Relaxed structures: ZnIn2Se4

In strained ZnIn2Se4, one In atom in 10 (site 2 of 2) was replaced by Cd, Sn or Pb. All runs used one cell of 35 atoms, in which the atoms and the lattice normal to the strained plane relaxed.

Cd substituting for In (site 2 of 2) in ZnIn2Se4 (I-4), under -1% of biaxial strain in the (001) plane, 1 in 10, relaxed in PBEsol:
{"group": "I-4", "cell": {"a": 12.564, "c": 11.568}, "sites": [["Cd", "2c", 0, 0.5, 0.25], ["In", "2b", 0, 0, 0.5], ["In", "8g", 0.0979, 0.3005, 0.0008], ["In", "8g", 0.1005, 0.8005, 0.7504], ["Se", "8g", 0.0348, 0.1636, 0.3683], ["Se", "8g", 0.0372, 0.6353, 0.6331], ["Se", "8g", 0.064, 0.6668, 0.1314], ["Se", "8g", 0.0661, 0.1368, 0.8665], ["Se", "8g", 0.2327, 0.7617, 0.366], ["Zn", "2a", 0, 0, 0], ["Zn", "8g", 0.1022, 0.3015, 0.5008]]}

Sn substituting for In (site 2 of 2) in ZnIn2Se4 (I-4), under -1% of biaxial strain in the (001) plane, 1 in 10, spin-polarized, relaxed in PBEsol:
{"group": "I-4", "cell": {"a": 12.564, "c": 11.682}, "sites": [["In", "2b", 0, 0, 0.5], ["In", "8g", 0.0992, 0.801, 0.7501], ["In", "8g", 0.1012, 0.2987, 0.9979], ["Se", "8g", 0.035, 0.1631, 0.3687], ["Se", "8g", 0.0374, 0.635, 0.6328], ["Se", "8g", 0.0642, 0.6702, 0.1283], ["Se", "8g", 0.0671, 0.1355, 0.8663], ["Se", "8g", 0.2341, 0.7613, 0.366], ["Sn", "2c", 0, 0.5, 0.25], ["Zn", "2a", 0, 0, 0], ["Zn", "8g", 0.1008, 0.2986, 0.5024]]}

Pb substituting for In (site 2 of 2) in ZnIn2Se4 (I-4), under -1% of biaxial strain in the (001) plane, 1 in 10, relaxed in PBEsol:
{"group": "I-4", "cell": {"a": 12.564, "c": 11.733}, "sites": [["In", "2b", 0, 0, 0.5], ["In", "8g", 0.1004, 0.2981, 0.9957], ["In", "8g", 0.1007, 0.8021, 0.7499], ["Pb", "2c", 0, 0.5, 0.25], ["Se", "8g", 0.0352, 0.164, 0.3707], ["Se", "8g", 0.0378, 0.6361, 0.634], ["Se", "8g", 0.0661, 0.1346, 0.8649], ["Se", "8g", 0.0665, 0.6755, 0.1223], ["Se", "8g", 0.2323, 0.7589, 0.3651], ["Zn", "2a", 0, 0, 0], ["Zn", "8g", 0.1022, 0.2981, 0.5055]]}
